Monoclinic Hg2SiGe2 from first principles

This crystal was built from Sn2SiGe2 (Cm; itself made from Ge by substitution) by replacing Sn by Hg.

How was it computed?
VASP relaxed the cell in r2SCAN, with PBE PAW potentials (Si, Ge_d, Hg), a 500 eV cutoff, Gaussian smearing of 0.1 eV. A copy was also relaxed with PBEsol (VASP) and the machine-learned potential PET-OMAD-S.

Computing times, on virtual CPUs of a shared Intel Xeon server
Method | k-points | One run
r2SCAN (VASP) | 7×6×7 | not given
r2SCAN (GPAW) | 7×6×7 | 19 min on 8 CPUs
PBEsol (VASP) | 7×6×7 | not given
PET-OMAD-S | n/a | under 1 s on 1 CPU
One run is the wall time to compute the 10-atom cell from scratch, at fixed geometry with those k-points, plus any analysis of its bands, orbitals and charges, which differs between methods.

An atom moved by 1.0 Å as the cell relaxed, so its bonds may not be those that it was built with. A machine-learned potential finds that this structure, once disturbed, distorts and gains at least 50 meV per atom. The density of states is a broadened average over interpolated bands, and can be 20% or more from the value at the Fermi level itself.

Where are the atoms?
The crystal is monoclinic (Cm). Its primitive cell in fractional coordinates:
a, b, c = 3.964, 5.585, 11.793 Å; α, β, γ = 106.94°, 99.67°, 90°
Si 0.0136 0.9272 0.0273
Si 0.289 0.6172 0.578
Ge 0.2049 0.2526 0.4098
Ge 0.1009 0.2882 0.2018
Ge 0.5904 0.5274 0.1808
Ge 0.4997 0.6703 0.9993
Hg 0.9352 0.1606 0.8705
Hg 0.3793 0.4545 0.7587
Hg 0.8088 0.9246 0.6175
Hg 0.6782 0.9275 0.3564

What is known of its stability?
At 0 K, PET-OMAD-S finds it unstable against strain. In r2SCAN it is unstable against its elements.

What does the calculation predict?
Property | Method and value
Formation energy (eV/atom) | r2SCAN gives 0.272, PBEsol gives 0.224, PET-OMAD-S gives 0.218
Volume per atom (Å³) | r2SCAN gives 24.58, PBEsol gives 23.43, PET-OMAD-S gives 23.43
Density of states at E_F (states/eV per atom) | r2SCAN gives 0.24, PBEsol gives 0.25

It has no band gap in r2SCAN.